Relaxed structures: Mn2Co4TlGa

In Mn2Co4TlGa, one Mn atom in 8 was replaced by Li or Fe. All runs used one cell of 32 atoms, in which the atoms and the lattice relaxed.

Li substituting for Mn in Mn2Co4TlGa (R-3m), 1 in 8, spin-polarized, relaxed in PBE:
{"group": "R3m", "cell": {"a": 8.288, "c": 20.651}, "sites": [["Co", "3a", 0, 0, 0.1103], ["Co", "3a", 0, 0, 0.3699], ["Co", "3a", 0, 0, 0.628], ["Co", "3a", 0, 0, 0.8776], ["Co", "9b", 0.0002, 0.5001, 0.6301], ["Co", "9b", 0.1679, 0.3358, 0.7049], ["Co", "9b", 0.1692, 0.3384, 0.4523], ["Co", "9b", 0.1711, 0.3422, 0.2179], ["Ga", "3a", 0, 0, 0.9952], ["Ga", "9b", 0.1674, 0.3348, 0.3347], ["Li", "3a", 0, 0, 0.2498], ["Mn", "3a", 0, 0, 0.7463], ["Mn", "9b", 0.1674, 0.3348, 0.5869], ["Mn", "9b", 0.1679, 0.3357, 0.0801], ["Tl", "3a", 0, 0, 0.4979], ["Tl", "9b", 0.1715, 0.343, 0.8346]]}

Fe substituting for Mn in Mn2Co4TlGa (R-3m), 1 in 8, spin-polarized, relaxed in PBE:
{"group": "R3m", "cell": {"a": 8.292, "c": 20.639}, "sites": [["Co", "3a", 0, 0, 0.1169], ["Co", "3a", 0, 0, 0.3709], ["Co", "3a", 0, 0, 0.6299], ["Co", "3a", 0, 0, 0.8823], ["Co", "9b", 0.0003, 0.5002, 0.6292], ["Co", "9b", 0.0018, 0.5009, 0.3712], ["Co", "9b", 0.167, 0.334, 0.2161], ["Co", "9b", 0.168, 0.3361, 0.4504], ["Fe", "3a", 0, 0, 0.7465], ["Ga", "3a", 0, 0, 0.9998], ["Ga", "9b", 0.0016, 0.5008, 0.9998], ["Mn", "3a", 0, 0, 0.2532], ["Mn", "9b", 0.0001, 0.5, 0.7468], ["Mn", "9b", 0.0002, 0.5001, 0.2532], ["Tl", "3a", 0, 0, 0.4997], ["Tl", "9b", 0.1672, 0.3345, 0.8336]]}
